Crystal record: Pt2Pd2Mg (Immm)

Pt2Pd2Mg was modelled from Pt2Pd2Zn (Immm) by replacing Zn by Mg.

Method
Our DFT code relaxed the cell in r2SCAN, with our DFT code's soft PAW datasets, plane waves to 500 eV, Gaussian smearing of 0.1 eV. A copy was also relaxed with the hybrid HSE06 (our DFT code), PBEsol (our DFT code) and the machine-learned potential PET-OMat-S.

Computing times, on virtual CPUs of a shared Intel Xeon server
Method | k-points | One run
r2SCAN (our DFT code) | 13×13×13 | 3.6 min on 1 CPU
PBEsol (our DFT code) | 13×13×13 | 3.9 min on 1 CPU
r2SCAN-L (VASP) | 13×13×13 | not given
r2SCAN+D3(BJ) (our DFT code) | 13×13×13 | 2.4 min on 1 CPU
HSE06 (our DFT code) | 11×11×11 | 65 s on 12 CPUs
HSE12 (our DFT code) | 11×11×11 | 74 s on 12 CPUs
PET-OMat-S | n/a | under 1 s on 1 CPU
One run is the wall time to compute the 5-atom cell from scratch, at fixed geometry with those k-points, plus any analysis of its bands, orbitals and charges, which differs between methods.

HSE06 tends to make a metal's bands too wide and its moments too large, so a GGA is often nearer to measurement. The density of states is a broadened average over interpolated bands, and can be 20% or more from the value at the Fermi level itself.

Structure
The crystal is orthorhombic (Immm). Its primitive cell in extended XYZ format, in Å:
5
Lattice="-2.7983 0 0 0 3.9265 0 1.3991 -1.9632 -6.9251" pbc="T T T"
Mg 0 0 0
Pd -1.399 1.963 -4.133
Pd 0 0 -2.792
Pt -1.399 1.963 -1.359
Pt 0 0 -5.566

Stability
At 0 K, r2SCAN finds no imaginary vibration at the zone centre.

Properties
Property | r2SCAN | HSE06 | PBEsol | PET-OMat-S
Formation energy (eV/atom) | −0.408 | −0.472 | −0.363 | −0.393
Volume per atom (Å³) | 15.22 | 15.18 | 14.95 | 15.59
Bulk modulus (GPa) | n/a | n/a | 191 | 166
Density of states at E_F (states/eV per atom) | 0.89 | 0.49 | 1.00 | n/a
Shear modulus (GPa) | n/a | n/a | 71 | 58
Debye temperature from elasticity (K) | n/a | n/a | 305 | 279
Highest phonon at Γ (cm⁻¹) | 277 | n/a | 286 | 271

It has no band gap in r2SCAN, and the states at the Fermi level are mainly Pd d and Pt d. It has none in HSE06 or HSE12 either.